La2NAs (P3m1)

The starting structure is that of AlN (P6_3mc), with half of the N replaced by As and Al replaced by La in one ordered arrangement.

PBEsol: plane-wave DFT (VASP), gave the structure
HSE06@PBE: hybrid DFT (GPAW), at the PBEsol geometry
PET-OMat-S: machine-learned potential, relaxed for itself
r2SCAN: meta-GGA DFT (VASP), at the PBEsol geometry

Computing times, on virtual CPUs of a shared server
Method | k-points | One run
PBEsol (VASP) | 8×8×4 | not given
r2SCAN (VASP) | 8×8×4 | not given
HSE06@PBE (GPAW) | 4×4×2 | 2.1 min on 2 CPUs
PET-OMat-S | n/a | under 1 s on 1 CPU
One run is the wall time to compute the 4-atom cell from scratch, at fixed geometry with those k-points, plus any analysis of its bands, orbitals and charges, which differs between methods.

A machine-learned potential finds that this structure, once disturbed, distorts and gains at least 155 meV per atom. The HSE06@PBE k-mesh misses a band edge, which was reached by a step of 0.19 eV along the PBEsol bands.

The crystal is trigonal (P3m1). Its primitive cell in JSON:
{"lattice_angstrom": [[4.2177, 0.0, 0.0], [-2.1089, 3.6527, 0.0], [0.0, 0.0, 7.3435]], "species": ["N", "As", "La", "La"], "fractional": [[0.6667, 0.3333, 0.3775], [0.0, 0.0, 0.86], [0.0, 0.0, 0.4691], [0.6667, 0.3333, 0.0534]]}

Property | Method and value
Band gap (eV) | PBEsol gives 0.74, HSE06@PBE gives 1.64, r2SCAN gives 1.14
Formation energy (eV/atom) | PBEsol gives −1.029, PET-OMat-S gives −1.073
Volume per atom (Å³) | PBEsol gives 28.28, PET-OMat-S gives 29.46
Harmonic-mean electron mass (m_e) | PBEsol gives 0.325, r2SCAN gives 0.372
Harmonic-mean hole mass (m_e) | PBEsol gives 0.83, r2SCAN gives 0.85

In PBEsol the gap is indirect.

At 0 K, PET-OMat-S finds it unstable against strain.